Relaxed structures: Au3In

The amount of Ga in Au3In was varied, by putting it in place of one In atom in cells of 32 and 16 atoms. In each cell the atoms and the lattice relaxed.

Ga substituting for In in Au3In (Pmmn), 12.5% Ga, relaxed in r2SCAN (VASP):
{"group": "Imm2", "cell": {"a": 9.359, "b": 12.107, "c": 10.346}, "sites": [["Au", "4c", 0.2312, 0.5, 0.9237], ["Au", "4c", 0.248, 0.5, 0.4209], ["Au", "4d", 0, 0.1212, 0.336], ["Au", "4d", 0, 0.1215, 0.828], ["Au", "4d", 0, 0.2462, 0.5797], ["Au", "4d", 0, 0.2483, 0.0792], ["Au", "4d", 0, 0.3672, 0.8288], ["Au", "4d", 0, 0.3731, 0.3342], ["Au", "8e", 0.2431, 0.378, 0.165], ["Au", "8e", 0.2488, 0.1249, 0.168], ["Ga", "2b", 0, 0.5, 0.0998], ["In", "2a", 0, 0, 0.0852], ["In", "2a", 0, 0, 0.581], ["In", "2b", 0, 0.5, 0.5893], ["In", "8e", 0.2499, 0.2492, 0.913]]}

Ga substituting for In in Au3In (Pmmn), 12.5% Ga, relaxed in PBEsol (VASP):
{"group": "Imm2", "cell": {"a": 9.365, "b": 11.769, "c": 10.308}, "sites": [["Au", "4c", 0.244, 0.5, 0.9201], ["Au", "4c", 0.2498, 0.5, 0.418], ["Au", "4d", 0, 0.1251, 0.3332], ["Au", "4d", 0, 0.1255, 0.8307], ["Au", "4d", 0, 0.2493, 0.5832], ["Au", "4d", 0, 0.2524, 0.0818], ["Au", "4d", 0, 0.3739, 0.8342], ["Au", "4d", 0, 0.3752, 0.3318], ["Au", "8e", 0.2458, 0.3778, 0.1658], ["Au", "8e", 0.2495, 0.1246, 0.1679], ["Ga", "2b", 0, 0.5, 0.0866], ["In", "2a", 0, 0, 0.0831], ["In", "2a", 0, 0, 0.5822], ["In", "2b", 0, 0.5, 0.585], ["In", "8e", 0.2496, 0.2506, 0.4157]]}

Ga substituting for In in Au3In (Pmmn), 25% Ga, relaxed in r2SCAN (VASP):
{"group": "Fmm2", "cell": {"a": 9.284, "b": 12.087, "c": 10.389}, "sites": [["Au", "8c", 0, 0.1164, 0.0911], ["Au", "8c", 0, 0.1378, 0.5703], ["Au", "8c", 0, 0.2476, 0.8256], ["Au", "8d", 0.2223, 0, 0.6748], ["Au", "16e", 0.2427, 0.1222, 0.9157], ["Ga", "4a", 0, 0, 0.8527], ["In", "4a", 0, 0, 0.3377], ["In", "8b", 0.25, 0.25, 0.1616]]}

Ga substituting for In in Au3In (Pmmn), 25% Ga, relaxed in PBEsol (VASP):
{"group": "Fmm2", "cell": {"a": 9.357, "b": 11.64, "c": 10.343}, "sites": [["Au", "8c", 0, 0.1218, 0.0839], ["Au", "8c", 0, 0.1288, 0.5787], ["Au", "8c", 0, 0.2445, 0.8312], ["Au", "8d", 0.2386, 0, 0.6718], ["Au", "16e", 0.2474, 0.1229, 0.9169], ["Ga", "4a", 0, 0, 0.8384], ["In", "4a", 0, 0, 0.3318], ["In", "8b", 0.25, 0.25, 0.1655]]}
